Trigonal LiCr3Zn2O8 from first principles

The starting structure is that of LiV3Zn2O8 (C2/m), with V replaced by Cr.

VASP relaxed the atoms and the lattice in PBE+U, with PBE PAW potentials (Li_sv, O, Cr_pv, Zn), a 520 eV cutoff, Gaussian smearing of 0.05 eV, U = 3.7 eV on Cr d and 5×5×5 k-points along the computed cell's own vectors. r2SCAN was run once at that geometry, with no U, from the same starting spins. Its potential for Cr has the 3p shell in the core. The spins are collinear and spin–orbit coupling is left out, so no moment has an orbital part. An atom's moment is the part within a sphere round it, so the atoms' moments needn't add up to the cell's. In a test, such moments on V to Ni lay typically 0.2 to 0.4 μB from measured ordered moments. In a test, a search of spin orders like the one below ended with antiparallel spins for three in four known antiferromagnets, and with parallel ones for seven in eight ferromagnets.

Computing times, on virtual CPUs of a shared server
Method | k-points | Work | Runs | Total CPU time
PBE+U (VASP) | 5×5×5 | 1 cell of 14 atoms, relaxed | 6 | 2.3 h
r2SCAN (VASP) | 5×5×5 | 1 cell of 14 atoms, fixed geometry | 1 | 14 min
A total includes any relaxation, mostly from another method's geometry, and further runs for band edges, spin states, other properties or references, whose cells and meshes can differ.

In a metal, r2SCAN tends to overstate moments. The PBE+U formation energy is against the pure elements, each relaxed by the same method but with no U on Cr. It includes the fitted corrections of Wang et al. (2021) that the Materials Project uses: −0.687 eV for each O and −1.999 eV for each Cr. In a test on known compounds, such values lay typically 0.05 eV per atom from measured enthalpies, and over 0.18 in one case of ten. It doesn't show whether the crystal is stable against other compounds.

The crystal is trigonal (R-3m). Its 14-atom cell in JSON:
{"lattice_angstrom": [[5.0987, -2.9731, 0.0336], [5.0987, 2.9731, 0.0336], [-3.3972, 0.0, 4.8266]], "species": ["Li", "O", "O", "O", "O", "O", "O", "O", "O", "Cr", "Cr", "Cr", "Zn", "Zn"], "fractional": [[0.5, 0.5, 0.5], [0.2585, 0.2585, 0.7415], [0.7415, 0.7415, 0.2585], [0.2517, 0.7116, 0.7483], [0.7483, 0.2884, 0.2517], [0.7483, 0.7483, 0.7116], [0.2884, 0.7483, 0.2517], [0.7116, 0.2517, 0.7483], [0.2517, 0.2517, 0.2884], [0.5, 0.5, 0.0], [0.0, 0.5, 0.5], [0.5, 0.0, 0.5], [0.8802, 0.8802, 0.1198], [0.1198, 0.1198, 0.8802]]}

Spin moments in μB, in the same order of atoms:
PBE+U: 0.00 −0.03 −0.03 −0.12 −0.12 −0.12 −0.12 −0.12 −0.12 2.57 2.57 2.57 0.00 0.00
r2SCAN: 0.00 0.01 0.01 −0.08 −0.08 −0.08 −0.08 −0.08 −0.08 2.44 2.44 2.44 0.01 0.01

Net spin moment of the 14-atom cell: PBE+U gives 7.00 μB, r2SCAN gives 6.99 μB
Formation energy: PBE+U gives −2.090 eV/atom
Volume: PBE+U gives 10.50 Å³ per atom

In PBE+U the state given has parallel spins, and no gap or one of under 0.1 eV. Its spins started with sizes of 4 μB on Cr. The crystal was first relaxed from a start with parallel spins, and two other patterns of signs were then tried at that geometry. The first state is the one given. The nearest other had antiparallel spins that cancel, and lay 4 meV per atom of Cr above it. So small a difference leaves the true order open. The relaxation kept the symmetry of the atoms and their starting spins. Any distortions of under 0.02 Å were then averaged out. The crystal started in the space group C2/m and ended in R-3m.